Crystal record: Nb3Co8 (C2/m)

The starting structure is that of Mo3Al8 (C2/m), with Al replaced by Co and Mo replaced by Nb.

We optimised the atoms and lattice with plane-wave PBE, keeping the symmetry. For comparison we relaxed it with the machine-learned potential SevenNet-0.

Computing times, on virtual CPUs of a shared Intel Xeon (Granite Rapids) server
Method | k-points | One run
PBE | 10×10×4 | 66 s on 16 CPUs
SevenNet-0 | n/a | under 1 s on 1 CPU
One run is the wall time to compute the 11-atom cell from scratch, at fixed geometry with those k-points, plus any analysis of its bands, orbitals and charges, which differs between methods.

The density of states is a broadened average over interpolated bands, and can be 20% or more from the value at the Fermi level itself. Bulk Nb3Co8 was computed with parallel spins. At its relaxed geometry under PBE, the lower of two antiparallel starts ends within 15 meV per magnetic atom, so the true order is left open.

Property | PBE | SevenNet-0
Formation energy (eV/atom) | −0.089 | −0.145
Spin moment per atom (μB) | 0.53 | n/a
Volume per atom (Å³) | 12.46 | 12.31
Bulk modulus (GPa) | n/a | 199
Density of states within 0.4 eV of E_F (states/eV per atom) | 1.17 | n/a

It has no band gap in PBE, and the states at the Fermi level are mainly Co d.

At 0 K, SevenNet-0 finds no imaginary vibration in a supercell of 44 atoms.

Monoclinic, C2/m (No. 12), with a = 8.290 Å, b = 3.637 Å, c = 9.418 Å, β = 105.1°
Co 4i (0.728, 0, 0.090), 4i (0.456, 0, 0.180), 4i (0.181, 0, 0.273), 4i (0.358, 0, 0.547)
Nb 2a (0, 0, 0), 4i (0.097, 0, 0.649)